Relaxed structures: GaAl3Sb4

In GaAl3Sb4, one Sb atom in 20 was replaced by Sn, Te or Bi. All runs used one cell of 40 atoms, in which the atoms and the lattice relaxed.

Sn substituting for Sb in GaAl3Sb4 (I-42m), 1 in 20, relaxed in r2SCAN:
40
Lattice="-9.2614 3.0793 6.1645 -3.0865 -9.2549 6.174 3.0823 9.2433 6.1546" pbc="T T T"
Ga -0.002 0 0.005
Al -3.071 -0.01 3.091
Al 0.004 3.062 3.084
Sn -1.547 -1.542 4.613
Sb -4.621 1.553 4.618
Sb -1.544 4.603 4.627
Ga -3.04 -3.046 6.133
Al -6.15 -0.003 6.165
Al -0.01 -0.023 6.157
Ga -3.085 3.074 6.169
Al -0.003 6.163 6.164
Sb -4.634 -7.714 7.702
Sb -1.572 -4.628 7.713
Sb -4.63 -1.574 7.707
Sb -7.721 1.533 7.693
Sb -1.548 1.539 7.709
Sb -4.627 4.614 7.7
Sb -1.558 7.719 7.689
Al -3.094 -0.014 9.244
Al -6.177 3.072 9.242
Al -3.082 6.163 9.24
Al -6.17 -3.101 9.26
Al -9.266 0.011 9.262
Al -0.012 3.096 9.252
Sb -10.823 -4.631 10.8
Sb -7.723 -1.56 10.786
Sb -1.541 -1.547 10.793
Sb -4.652 1.515 10.791
Sb -7.709 4.613 10.802
Sb -1.549 4.634 10.803
Sb -4.633 7.701 10.786
Al -9.273 -3.087 12.345
Ga -6.197 -0.02 12.326
Al -3.096 3.071 12.314
Ga -6.169 6.161 12.319
Sb -7.713 1.523 13.876
Sb -4.645 4.615 13.863
Sb -7.71 7.687 13.86
Al -9.269 -0.02 15.41
Al -6.184 3.078 15.419

Sn substituting for Sb in GaAl3Sb4 (I-42m), 1 in 20, relaxed in PBEsol:
40
Lattice="-9.2274 3.0695 6.1446 -3.0762 -9.2238 6.1517 3.0697 9.2135 6.1331" pbc="T T T"
Ga -0.001 0 0.005
Al -3.059 -0.009 3.081
Al 0.005 3.048 3.075
Sn -1.542 -1.538 4.597
Sb -4.601 1.551 4.601
Sb -1.537 4.584 4.614
Ga -3.03 -3.034 6.113
Al -6.124 -0.001 6.143
Al -0.015 -0.021 6.135
Ga -3.074 3.065 6.15
Al -0.003 6.144 6.144
Sb -4.618 -7.69 7.672
Sb -1.573 -4.61 7.685
Sb -4.612 -1.572 7.68
Sb -7.693 1.527 7.664
Sb -1.543 1.537 7.683
Sb -4.61 4.598 7.673
Sb -1.554 7.698 7.661
Al -6.147 -3.092 9.23
Al -9.235 0.012 9.23
Al -3.084 -0.013 9.211
Al -6.156 3.061 9.209
Al -0.016 3.092 9.221
Al -3.072 6.145 9.207
Sb -7.697 -1.555 10.748
Sb -4.617 7.677 10.75
Sb -10.788 -4.614 10.764
Sb -1.536 -1.539 10.755
Sb -4.64 1.507 10.755
Sb -7.678 4.596 10.769
Sb -1.544 4.625 10.77
Al -9.242 -3.075 12.304
Ga -6.179 -0.019 12.282
Al -3.088 3.061 12.269
Ga -6.146 6.142 12.275
Sb -7.686 1.519 13.827
Sb -4.631 4.602 13.814
Sb -7.679 7.66 13.81
Al -9.238 -0.019 15.357
Al -6.165 3.071 15.366

Te substituting for Sb in GaAl3Sb4 (I-42m), 1 in 20, relaxed in r2SCAN:
40
Lattice="-9.2758 3.0806 6.1824 -3.1031 -9.2806 6.185 3.0971 9.275 6.1735" pbc="T T T"
Al -3.128 0.045 3.043
Al -0.006 3.106 3.094
Te -1.542 -1.542 4.625
Sb -4.639 1.54 4.647
Sb -1.551 4.646 4.632
Al -6.2 -0.008 6.178
Ga -3.09 3.1 6.174
Al 0.006 6.184 6.169
Ga -3.18 -3.177 6.251
Sb -4.631 -7.733 7.729
Sb -4.659 -1.529 7.743
Sb -1.561 1.54 7.717
Sb -7.729 1.558 7.728
Sb -4.636 4.63 7.725
Sb 1.535 4.637 7.727
Sb -1.54 7.71 7.73
Al -9.23 -0.047 9.226
Al -6.201 -3.096 9.272
Al -3.09 -0.005 9.277
Al -6.172 3.088 9.275
Al 0.008 3.066 9.262
Al -3.102 6.177 9.271
Sb -10.827 -4.667 10.816
Sb -7.738 -1.556 10.835
Sb -1.552 -1.552 10.814
Sb -4.636 1.537 10.815
Sb -7.723 4.642 10.8
Sb -1.561 4.604 10.785
Sb -4.642 7.719 10.813
Ga -0.008 -0.007 12.346
Al -9.288 -3.12 12.359
Ga -6.172 -0.008 12.359
Al -9.224 3.125 12.392
Al -3.102 3.081 12.365
Ga -6.179 6.178 12.366
Sb -10.81 -1.574 13.922
Sb -7.73 1.513 13.906
Sb -4.642 4.629 13.907
Al -6.184 3.075 15.439
Al -9.283 -0.012 15.461

Te substituting for Sb in GaAl3Sb4 (I-42m), 1 in 20, relaxed in PBEsol:
40
Lattice="-9.2412 3.0728 6.1682 -3.0876 -9.2436 6.1699 3.0828 9.2395 6.1613" pbc="T T T"
Al -3.115 0.045 3.039
Al -0.008 3.098 3.086
Te -1.542 -1.542 4.618
Sb -4.622 1.538 4.64
Sb -1.551 4.629 4.621
Ga -3.162 -3.159 6.234
Al -6.181 -0.007 6.166
Ga -3.081 3.091 6.159
Al 0.003 6.161 6.155
Sb -4.605 -7.703 7.71
Sb -4.636 -1.521 7.722
Sb -1.56 1.538 7.698
Sb -7.702 1.559 7.711
Sb -4.617 4.614 7.707
Sb 1.528 4.617 7.709
Sb -1.538 7.682 7.713
Al -6.177 -3.079 9.248
Al -9.196 -0.043 9.207
Al 0.009 3.052 9.241
Al -3.077 -0.002 9.258
Al -6.148 3.08 9.256
Al -3.092 6.156 9.252
Sb -10.783 -4.648 10.79
Sb -7.701 -1.541 10.813
Sb -1.542 -1.542 10.791
Sb -4.617 1.535 10.792
Sb -7.695 4.63 10.774
Sb -1.55 4.591 10.759
Sb -4.632 7.687 10.791
Al -9.249 -3.104 12.328
Ga -6.143 -0.003 12.333
Ga -0.006 -0.005 12.32
Al -3.086 3.074 12.34
Ga -6.161 6.155 12.341
Al -9.193 3.115 12.363
Sb -10.766 -1.559 13.887
Sb -7.698 1.509 13.873
Sb -4.627 4.617 13.875
Al -9.245 -0.006 15.427
Al -6.158 3.065 15.404

Bi substituting for Sb in GaAl3Sb4 (I-42m), 1 in 20, relaxed in r2SCAN:
40
Lattice="-9.2617 3.0871 6.1767 -3.0874 -9.2619 6.1767 3.0873 9.2618 6.1765" pbc="T T T"
Al -3.117 0.033 3.053
Al 0.002 3.076 3.097
Bi -1.547 -1.547 4.632
Sb -4.624 1.564 4.636
Sb -1.544 4.62 4.637
Ga -3.117 -3.115 6.211
Al -6.164 0.001 6.169
Ga -3.082 3.09 6.181
Al 0.001 6.175 6.175
Sb -4.623 -7.714 7.705
Sb -1.551 -4.635 7.732
Sb -4.636 -1.549 7.731
Sb -7.713 1.549 7.704
Sb -1.55 1.56 7.732
Sb -4.625 4.625 7.718
Sb -1.559 7.725 7.704
Al -9.232 -0.032 9.229
Al -6.175 -3.096 9.273
Al -3.088 -0.001 9.267
Al -6.172 3.082 9.261
Al -0.002 3.098 9.273
Al -3.09 6.18 9.262
Sb -10.817 -4.632 10.813
Sb -7.715 -1.552 10.813
Sb -1.538 -1.538 10.812
Sb -4.642 1.532 10.811
Sb -7.699 4.634 10.812
Sb -1.551 4.638 10.812
Sb -4.632 7.717 10.811
Ga -6.185 -0.003 12.345
Al -3.096 3.087 12.346
Ga -6.166 6.174 12.345
Al -9.268 -3.09 12.358
Ga -0.001 -0.001 12.35
Al -9.23 3.116 12.39
Sb -7.702 1.535 13.907
Sb -4.637 4.637 13.894
Sb -7.713 7.702 13.882
Al -9.263 0 15.444
Al -6.175 3.096 15.448

Bi substituting for Sb in GaAl3Sb4 (I-42m), 1 in 20, relaxed in PBEsol:
40
Lattice="-9.2301 3.0765 6.1557 -3.0769 -9.2303 6.1558 3.0768 9.2302 6.1555" pbc="T T T"
Al -3.107 0.034 3.041
Al 0.002 3.064 3.088
Bi -1.543 -1.543 4.617
Sb -4.606 1.561 4.622
Sb -1.539 4.603 4.622
Al -6.142 0.002 6.146
Ga -3.108 -3.105 6.191
Ga -3.07 3.081 6.16
Al 0.001 6.154 6.154
Sb -4.605 -7.688 7.677
Sb -1.548 -4.619 7.706
Sb -4.62 -1.544 7.705
Sb -7.688 1.546 7.675
Sb -1.546 1.557 7.706
Sb -4.608 4.608 7.691
Sb -1.556 7.7 7.676
Al -6.154 -3.087 9.242
Al -9.199 -0.033 9.196
Al -3.077 -0.002 9.236
Al -6.15 3.07 9.229
Al -0.003 3.089 9.243
Al -3.079 6.16 9.23
Sb -10.782 -4.617 10.777
Sb -7.688 -1.547 10.778
Sb -1.531 -1.531 10.776
Sb -4.628 1.524 10.775
Sb -7.67 4.618 10.777
Sb -1.546 4.625 10.777
Sb -4.617 7.691 10.775
Al -9.238 -3.08 12.317
Ga -6.166 -0.004 12.302
Ga -0.001 -0.001 12.308
Al -3.086 3.076 12.303
Ga -6.144 6.153 12.303
Al -9.198 3.106 12.35
Sb -4.622 4.622 13.846
Sb -7.686 7.673 13.833
Sb -7.673 1.527 13.86
Al -9.231 0 15.392
Al -6.154 3.086 15.396
